Relaxed structures: NaF

Shear strain was applied to NaF between [001] and [110]. The strain is the decrease of the right angle between them, in hundredths of a radian. Only the atoms relaxed in the strained cells.

NaF (Fm-3m), relaxed in PBE (Quantum ESPRESSO):
{"group": "Fm-3m", "cell": {"a": 4.716}, "sites": [["F", "4b", 0, 0, 0.5], ["Na", "4a", 0, 0, 0]]}

NaF (Fm-3m), relaxed in PBE+D3 (VASP):
{"group": "Fm-3m", "cell": {"a": 4.635}, "sites": [["F", "4b", 0, 0, 0.5], ["Na", "4a", 0, 0, 0]]}

NaF (Fm-3m), +1.5% shear strain between [001] and [110], relaxed in PBE (Quantum ESPRESSO):
{"group": "C2/m", "cell": {"a": 5.735, "b": 3.335, "c": 3.335, "beta": 124.69}, "sites": [["F", "2d", 0, 0.5, 0.5], ["Na", "2a", 0, 0, 0]]}

NaF (Fm-3m), +1.5% shear strain between [001] and [110], relaxed in PBE+D3 (VASP):
{"group": "C2/m", "cell": {"a": 5.637, "b": 3.278, "c": 3.278, "beta": 124.69}, "sites": [["F", "2d", 0, 0.5, 0.5], ["Na", "2a", 0, 0, 0]]}

NaF (Fm-3m), +3% shear strain between [001] and [110], relaxed in PBE (Quantum ESPRESSO):
{"group": "C2/m", "cell": {"a": 5.694, "b": 3.335, "c": 3.335, "beta": 124.11}, "sites": [["F", "2d", 0, 0.5, 0.5], ["Na", "2a", 0, 0, 0]]}

NaF (Fm-3m), +3% shear strain between [001] and [110], relaxed in PBE+D3 (VASP):
{"group": "C2/m", "cell": {"a": 5.597, "b": 3.278, "c": 3.278, "beta": 124.11}, "sites": [["F", "2d", 0, 0.5, 0.5], ["Na", "2a", 0, 0, 0]]}

NaF (Fm-3m), +4.5% shear strain between [001] and [110], relaxed in PBE (Quantum ESPRESSO):
{"group": "C2/m", "cell": {"a": 5.654, "b": 3.335, "c": 3.336, "beta": 123.54}, "sites": [["F", "2d", 0, 0.5, 0.5], ["Na", "2a", 0, 0, 0]]}

NaF (Fm-3m), +4.5% shear strain between [001] and [110], relaxed in PBE+D3 (VASP):
{"group": "C2/m", "cell": {"a": 5.557, "b": 3.278, "c": 3.278, "beta": 123.54}, "sites": [["F", "2d", 0, 0.5, 0.5], ["Na", "2a", 0, 0, 0]]}
